Relaxed structures: KNaAl2Si2

One point defect at a time was put into KNaAl2Si2: Na vacancy; Al vacancy. The perfect cell has 48 atoms. Its lattice was held, and the atoms relaxed.

KNaAl2Si2 (P4mm), relaxed in r2SCAN (our DFT code):
{"group": "P4mm", "cell": {"a": 4.171, "c": 8.038}, "sites": [["Al", "2c", 0, 0.5, 0.6264], ["K", "1a", 0, 0, 0.998], ["Na", "1b", 0.5, 0.5, 0.31], ["Si", "1a", 0, 0, 0.4369], ["Si", "1b", 0.5, 0.5, 0.8111]]}

KNaAl2Si2 (P4mm), relaxed in r2SCAN+D4 (our DFT code):
{"group": "P4mm", "cell": {"a": 4.161, "c": 7.958}, "sites": [["Al", "2c", 0, 0.5, 0.6269], ["K", "1a", 0, 0, 0.999], ["Na", "1b", 0.5, 0.5, 0.3063], ["Si", "1a", 0, 0, 0.4359], ["Si", "1b", 0.5, 0.5, 0.8137]]}

A neutral Na vacancy in KNaAl2Si2 (P4mm), 48-atom cell, spin-polarized, relaxed in r2SCAN (our DFT code) (doubtful: the result may have an error that comes from the set-up or the analysis):
{"group": "I4mm", "cell": {"a": 11.798, "c": 16.076}, "sites": [["Al", "8c", 0.1241, 0.1241, 0.3095], ["Al", "8c", 0.1258, 0.1258, 0.8111], ["Al", "16e", 0.1234, 0.3759, 0.3153], ["K", "8d", 0, 0.2419, 0.0029], ["K", "8d", 0, 0.2488, 0.4991], ["Na", "2a", 0, 0, 0.6564], ["Na", "4b", 0, 0.5, 0.1512], ["Na", "8c", 0.2491, 0.2491, 0.1548], ["Si", "2a", 0, 0, 0.4039], ["Si", "2a", 0, 0, 0.9008], ["Si", "4b", 0, 0.5, 0.4102], ["Si", "8c", 0.2498, 0.2498, 0.4054], ["Si", "8d", 0, 0.2524, 0.718], ["Si", "8d", 0, 0.2529, 0.2186]]}

A neutral Na vacancy in KNaAl2Si2 (P4mm), 48-atom cell, spin-polarized, relaxed in PBEsol (our DFT code) (doubtful: the result may have an error that comes from the set-up or the analysis):
{"group": "I4mm", "cell": {"a": 11.789, "c": 15.795}, "sites": [["Al", "8c", 0.1243, 0.1243, 0.3104], ["Al", "8c", 0.1259, 0.1259, 0.8114], ["Al", "16e", 0.1234, 0.376, 0.3162], ["K", "8d", 0, 0.2416, 0.0023], ["K", "8d", 0, 0.2487, 0.4985], ["Na", "2a", 0, 0, 0.6528], ["Na", "4b", 0, 0.5, 0.1475], ["Na", "8c", 0.2492, 0.2492, 0.1514], ["Si", "2a", 0, 0, 0.4071], ["Si", "2a", 0, 0, 0.9029], ["Si", "4b", 0, 0.5, 0.4136], ["Si", "8c", 0.2499, 0.2499, 0.4084], ["Si", "8d", 0, 0.2529, 0.717], ["Si", "8d", 0, 0.253, 0.2179]]}

A neutral Na vacancy in KNaAl2Si2 (P4mm), 48-atom cell, spin-polarized, relaxed in r2SCAN+D4 (our DFT code) (doubtful: the result may have an error that comes from the set-up or the analysis):
{"group": "I4mm", "cell": {"a": 11.769, "c": 15.916}, "sites": [["Al", "8c", 0.1242, 0.1242, 0.3099], ["Al", "8c", 0.1258, 0.1258, 0.8111], ["Al", "16e", 0.1234, 0.3759, 0.3156], ["K", "8d", 0, 0.2414, 0.0033], ["K", "8d", 0, 0.2487, 0.4995], ["Na", "2a", 0, 0, 0.6545], ["Na", "4b", 0, 0.5, 0.1492], ["Na", "8c", 0.2491, 0.2491, 0.1529], ["Si", "2a", 0, 0, 0.4053], ["Si", "2a", 0, 0, 0.9016], ["Si", "4b", 0, 0.5, 0.4116], ["Si", "8c", 0.2499, 0.2499, 0.4067], ["Si", "8d", 0, 0.2526, 0.7174], ["Si", "8d", 0, 0.2529, 0.2182]]}

A neutral Al vacancy in KNaAl2Si2 (P4mm), 48-atom cell, spin-polarized, relaxed in r2SCAN (our DFT code):
{"group": "Fmm2", "cell": {"a": 16.685, "b": 16.685, "c": 16.076}, "sites": [["Al", "4a", 0, 0, 0.6884], ["Al", "8b", 0.25, 0.25, 0.1881], ["Al", "8c", 0, 0.2474, 0.6872], ["Al", "8d", 0.2472, 0, 0.6891], ["Al", "16e", 0.1218, 0.1237, 0.1881], ["Al", "16e", 0.1241, 0.1238, 0.688], ["K", "8c", 0, 0.1213, 0.3691], ["K", "8c", 0, 0.126, 0.877], ["K", "16e", 0.2489, 0.1245, 0.8754], ["Na", "8d", 0.1163, 0, 0.0415], ["Na", "8d", 0.127, 0, 0.5264], ["Na", "16e", 0.1245, 0.2483, 0.5273], ["Si", "8c", 0, 0.1213, 0.591], ["Si", "8c", 0, 0.133, 0.0926], ["Si", "8d", 0.1218, 0, 0.7827], ["Si", "8d", 0.1312, 0, 0.2785], ["Si", "16e", 0.1247, 0.2489, 0.7809], ["Si", "16e", 0.2491, 0.125, 0.5932]]}

A neutral Al vacancy in KNaAl2Si2 (P4mm), 48-atom cell, spin-polarized, relaxed in PBEsol (our DFT code):
{"group": "Fmm2", "cell": {"a": 16.672, "b": 16.672, "c": 15.795}, "sites": [["Al", "4a", 0, 0, 0.6894], ["Al", "8b", 0.25, 0.25, 0.1888], ["Al", "8c", 0, 0.2484, 0.6867], ["Al", "8d", 0.2487, 0, 0.6914], ["Al", "16e", 0.1212, 0.1227, 0.189], ["Al", "16e", 0.1245, 0.124, 0.6889], ["K", "8c", 0, 0.1223, 0.3695], ["K", "8c", 0, 0.1258, 0.8763], ["K", "16e", 0.2489, 0.1246, 0.8745], ["Na", "8d", 0.1175, 0, 0.0363], ["Na", "8d", 0.1268, 0, 0.5232], ["Na", "16e", 0.1243, 0.2483, 0.5246], ["Si", "8c", 0, 0.1217, 0.5903], ["Si", "8c", 0, 0.1308, 0.0916], ["Si", "8d", 0.1225, 0, 0.7858], ["Si", "8d", 0.1283, 0, 0.2822], ["Si", "16e", 0.1246, 0.2496, 0.7835], ["Si", "16e", 0.2498, 0.1248, 0.5927]]}

A neutral Al vacancy in KNaAl2Si2 (P4mm), 48-atom cell, spin-polarized, relaxed in r2SCAN+D4 (our DFT code):
{"group": "Fmm2", "cell": {"a": 16.644, "b": 16.644, "c": 15.916}, "sites": [["Al", "4a", 0, 0, 0.6887], ["Al", "8b", 0.25, 0.25, 0.1884], ["Al", "8c", 0, 0.2476, 0.6874], ["Al", "8d", 0.2472, 0, 0.6894], ["Al", "16e", 0.1219, 0.1235, 0.1884], ["Al", "16e", 0.1241, 0.1238, 0.6883], ["K", "8c", 0, 0.1213, 0.3697], ["K", "8c", 0, 0.126, 0.8774], ["K", "16e", 0.2489, 0.1247, 0.8758], ["Na", "8d", 0.1167, 0, 0.0393], ["Na", "8d", 0.1271, 0, 0.5245], ["Na", "16e", 0.1244, 0.2484, 0.5256], ["Si", "8c", 0, 0.1213, 0.5905], ["Si", "8c", 0, 0.1325, 0.0923], ["Si", "8d", 0.1218, 0, 0.784], ["Si", "8d", 0.1311, 0, 0.28], ["Si", "16e", 0.1247, 0.249, 0.7822], ["Si", "16e", 0.2491, 0.125, 0.5927]]}

A neutral Al vacancy in KNaAl2Si2 (P4mm), 48-atom cell, spin-polarized, relaxed in HSE03 (VASP):
{"group": "Fmm2", "cell": {"a": 16.679, "b": 16.679, "c": 16.173}, "sites": [["Al", "4a", 0, 0, 0.6884], ["Al", "8b", 0.25, 0.25, 0.1879], ["Al", "8c", 0, 0.2472, 0.6871], ["Al", "8d", 0.2469, 0, 0.6889], ["Al", "16e", 0.1216, 0.1235, 0.188], ["Al", "16e", 0.124, 0.1237, 0.6879], ["K", "8c", 0, 0.1213, 0.3694], ["K", "8c", 0, 0.1262, 0.8776], ["K", "16e", 0.2489, 0.1245, 0.8757], ["Na", "8d", 0.1162, 0, 0.0417], ["Na", "8d", 0.1273, 0, 0.5263], ["Na", "16e", 0.1245, 0.2482, 0.5275], ["Si", "8c", 0, 0.1209, 0.5911], ["Si", "8c", 0, 0.1331, 0.0928], ["Si", "8d", 0.1215, 0, 0.7824], ["Si", "8d", 0.1314, 0, 0.2779], ["Si", "16e", 0.1247, 0.2488, 0.7803], ["Si", "16e", 0.249, 0.1249, 0.5934]]}

A neutral Al vacancy in KNaAl2Si2 (P4mm), 48-atom cell, spin-polarized, relaxed in HSE06 (VASP):
{"group": "Fmm2", "cell": {"a": 16.661, "b": 16.661, "c": 16.16}, "sites": [["Al", "4a", 0, 0, 0.6884], ["Al", "8b", 0.25, 0.25, 0.188], ["Al", "8c", 0, 0.2472, 0.6871], ["Al", "8d", 0.247, 0, 0.689], ["Al", "16e", 0.1214, 0.1233, 0.1881], ["Al", "16e", 0.124, 0.1237, 0.688], ["K", "8c", 0, 0.1214, 0.3697], ["K", "8c", 0, 0.1263, 0.8776], ["K", "16e", 0.2489, 0.1246, 0.8757], ["Na", "8d", 0.1163, 0, 0.0413], ["Na", "8d", 0.1274, 0, 0.526], ["Na", "16e", 0.1245, 0.2483, 0.5274], ["Si", "8c", 0, 0.1209, 0.5911], ["Si", "8c", 0, 0.1331, 0.0926], ["Si", "8d", 0.1215, 0, 0.7826], ["Si", "8d", 0.1313, 0, 0.2783], ["Si", "16e", 0.1246, 0.2489, 0.7804], ["Si", "16e", 0.2491, 0.1249, 0.5934]]}
